Relaxed structures: La8Ge5As

One point defect at a time was put into La8Ge5As: Ge vacancy (site 1 of 2); Ge vacancy (site 2 of 2); La vacancy (site 1 of 2). The perfect cell has 28 atoms. Its lattice was held, and the atoms relaxed.

La8Ge5As (I-4), relaxed in r2SCAN:
{"group": "I-4", "cell": {"a": 9.369, "c": 9.358}, "sites": [["As", "2c", 0, 0.5, 0.25], ["Ge", "2a", 0, 0, 0], ["Ge", "8g", 0.1255, 0.2489, 0.625], ["La", "8g", 0.0656, 0.3155, 0.9399], ["La", "8g", 0.0676, 0.1841, 0.309]]}

La8Ge5As (I-4), relaxed in PBEsol:
{"group": "I-4", "cell": {"a": 9.207, "c": 9.184}, "sites": [["As", "2c", 0, 0.5, 0.25], ["Ge", "2a", 0, 0, 0], ["Ge", "8g", 0.1254, 0.249, 0.625], ["La", "8g", 0.0683, 0.3192, 0.9436], ["La", "8g", 0.0702, 0.1821, 0.3056]]}

A neutral Ge vacancy (site 1 of 2) in La8Ge5As (I-4), 28-atom cell, relaxed in r2SCAN:
{"group": "P-4", "cell": {"a": 9.369, "c": 9.358}, "sites": [["As", "2g", 0, 0.5, 0.2554], ["Ge", "1d", 0.5, 0.5, 0.5], ["Ge", "4h", 0.1248, 0.2441, 0.634], ["Ge", "4h", 0.2471, 0.6277, 0.8785], ["La", "4h", 0.0672, 0.3182, 0.9482], ["La", "4h", 0.0757, 0.1864, 0.3203], ["La", "4h", 0.1826, 0.5611, 0.5641], ["La", "4h", 0.3142, 0.568, 0.1937]]}

A neutral Ge vacancy (site 1 of 2) in La8Ge5As (I-4), 28-atom cell, relaxed in PBEsol:
{"group": "P-4", "cell": {"a": 9.207, "c": 9.184}, "sites": [["As", "2g", 0, 0.5, 0.2546], ["Ge", "1d", 0.5, 0.5, 0.5], ["Ge", "4h", 0.1253, 0.2435, 0.634], ["Ge", "4h", 0.2465, 0.6247, 0.8778], ["La", "4h", 0.0703, 0.3215, 0.9514], ["La", "4h", 0.0789, 0.1849, 0.3168], ["La", "4h", 0.1792, 0.5644, 0.5595], ["La", "4h", 0.3164, 0.5696, 0.1963]]}

A neutral Ge vacancy (site 2 of 2) in La8Ge5As (I-4), 28-atom cell, relaxed in r2SCAN:
27
Lattice="0 0 9.358 -9.3695 0 0 0 -9.3695 0" pbc="T T T"
Ge -9.321 -0.089 0.009
La -8.787 -6.521 0.473
La -0.631 -3.041 0.555
Ge -2.359 -5.902 1.173
La -3.991 -3.027 1.809
La -5.298 -6.508 1.862
As -4.717 -0.07 2.319
La -1.761 -8.769 2.876
La -7.705 -0.535 2.911
Ge -8.188 -6.963 3.457
Ge -1.15 -2.364 3.478
La -1.727 -5.325 4.113
La -7.665 -3.997 4.13
Ge -4.729 -4.647 4.654
La -4.088 -1.701 5.235
La -5.315 -7.599 5.286
Ge -7.042 -1.138 5.848
Ge -2.335 -8.194 5.851
La -8.718 -7.604 6.418
La -0.627 -1.708 6.477
As -9.343 -4.658 7.044
La -2.964 -5.341 7.587
La -6.398 -3.964 7.552
Ge -5.88 -6.931 8.232
Ge -3.543 -2.386 8.219
La -2.913 -8.799 8.821
La -6.33 -0.511 8.771

A neutral Ge vacancy (site 2 of 2) in La8Ge5As (I-4), 28-atom cell, relaxed in PBEsol:
27
Lattice="0 0 9.1845 -9.2067 0 0 0 -9.2067 0" pbc="T T T"
Ge -9.155 -0.086 0
La -8.612 -6.375 0.429
La -0.632 -3.021 0.51
Ge -2.316 -5.793 1.148
La -3.913 -2.992 1.801
La -5.223 -6.373 1.862
As -4.637 -0.067 2.287
La -1.705 -8.583 2.795
La -7.592 -0.558 2.832
Ge -8.053 -6.845 3.388
Ge -1.153 -2.315 3.406
La -1.673 -5.247 4.07
La -7.567 -3.907 4.087
Ge -4.651 -4.573 4.592
La -5.242 -7.512 5.146
La -3.992 -1.645 5.114
Ge -2.292 -8.053 5.742
Ge -6.921 -1.121 5.742
La -8.544 -7.499 6.338
La -0.649 -1.665 6.377
As -9.178 -4.583 6.884
La -2.923 -5.265 7.408
La -6.271 -3.871 7.398
Ge -5.766 -6.812 8.083
Ge -3.455 -2.34 8.073
La -6.184 -0.527 8.64
La -2.906 -8.612 8.688

A neutral La vacancy (site 1 of 2) in La8Ge5As (I-4), 28-atom cell, relaxed in r2SCAN:
27
Lattice="0 0 9.358 -9.3695 0 0 0 -9.3695 0" pbc="T T T"
Ge -9.135 -0.045 0.007
La -8.715 -6.43 0.573
La -0.584 -2.983 0.597
Ge -7.014 -3.554 1.217
Ge -2.303 -5.75 1.307
La -5.288 -6.432 1.762
La -4.057 -2.995 1.756
As -4.817 -0.043 2.439
La -1.871 -8.777 2.5
La -7.752 -0.604 2.914
Ge -8.148 -6.991 3.51
Ge -1.21 -2.29 3.536
La -1.763 -5.283 4.239
La -7.684 -4.037 4.155
Ge -4.738 -4.692 4.623
La -5.269 -7.636 5.208
La -4.108 -1.764 5.207
Ge -2.274 -8.193 5.61
Ge -7.058 -1.155 5.885
La -8.702 -7.622 6.44
La -0.796 -1.558 6.625
As -0.037 -4.662 7.048
La -6.421 -3.96 7.598
La -2.921 -5.676 7.715
Ge -5.961 -6.888 8.14
Ge -3.507 -2.572 8.136
La -6.048 -0.482 8.755

A neutral La vacancy (site 1 of 2) in La8Ge5As (I-4), 28-atom cell, relaxed in PBEsol:
27
Lattice="0 0 9.1845 -9.2067 0 0 0 -9.2067 0" pbc="T T T"
La -8.53 -6.283 0.543
La -0.602 -2.97 0.564
Ge -6.895 -3.476 1.205
Ge -2.26 -5.655 1.29
La -5.226 -6.297 1.761
La -3.976 -2.967 1.764
La -1.838 -8.618 2.38
As -4.744 -0.045 2.389
La -7.65 -0.611 2.843
Ge -8.03 -6.864 3.446
Ge -1.202 -2.25 3.478
La -7.594 -3.934 4.123
La -1.71 -5.206 4.202
Ge -4.661 -4.609 4.566
La -5.202 -7.528 5.068
La -4.025 -1.7 5.067
Ge -2.227 -8.069 5.479
Ge -6.941 -1.126 5.778
La -8.519 -7.502 6.355
La -0.805 -1.515 6.535
As -0.035 -4.574 6.927
La -6.301 -3.86 7.438
La -2.877 -5.617 7.55
Ge -5.845 -6.761 7.984
Ge -3.434 -2.537 7.987
La -5.879 -0.483 8.616
Ge -8.949 -0.049 9.172
